Relaxed structures: NbW3Se8

In NbW3Se8, every Nb atom was replaced by V, Sn or Ta. Each began in the structure of NbW3Se8, and the atoms and the lattice relaxed within its symmetry.

NbW3Se8 (Imm2), relaxed in r2SCAN+D3(BJ) (VASP):
{"group": "Imm2", "cell": {"a": 3.341, "b": 25.886, "c": 5.785}, "sites": [["Nb", "2a", 0, 0, 0.3232], ["Se", "4d", 0, 0.0632, 0.67], ["Se", "4d", 0, 0.1863, 0.3333], ["Se", "4d", 0, 0.3137, 0.3332], ["Se", "4d", 0, 0.4339, 0.6636], ["W", "2b", 0, 0.5, 0.3433], ["W", "4d", 0, 0.25, 0.6666]]}

NbW3Se8 (Imm2), relaxed in rev-vdW-DF2 (VASP):
{"group": "Imm2", "cell": {"a": 3.342, "b": 25.911, "c": 5.786}, "sites": [["Nb", "2a", 0, 0, 0.3246], ["Se", "4d", 0, 0.0641, 0.6699], ["Se", "4d", 0, 0.1855, 0.3333], ["Se", "4d", 0, 0.3145, 0.3332], ["Se", "4d", 0, 0.4333, 0.6638], ["W", "2b", 0, 0.5, 0.3421], ["W", "4d", 0, 0.25, 0.6666]]}

VW3Se8 (Imm2), relaxed in rev-vdW-DF2 (VASP):
{"group": "Imm2", "cell": {"a": 3.308, "b": 25.793, "c": 5.736}, "sites": [["Se", "4d", 0, 0.0634, 0.3396], ["Se", "4d", 0, 0.1848, 0.6668], ["Se", "4d", 0, 0.3154, 0.6663], ["Se", "4d", 0, 0.4367, 0.3268], ["V", "2a", 0, 0, 0.6727], ["W", "2b", 0, 0.5, 0.6618], ["W", "4d", 0, 0.2499, 0.3333]]}

SnW3Se8 (Imm2), unstable to distortion according to a learned potential, relaxed in rev-vdW-DF2 (VASP):
{"group": "Imm2", "cell": {"a": 3.367, "b": 25.701, "c": 6.152}, "sites": [["Se", "4d", 0, 0.0662, 0.6879], ["Se", "4d", 0, 0.1864, 0.3367], ["Se", "4d", 0, 0.3133, 0.336], ["Se", "4d", 0, 0.4333, 0.6342], ["Sn", "2a", 0, 0, 0.3454], ["W", "2b", 0, 0.5, 0.3314], ["W", "4d", 0, 0.2502, 0.6667]]}
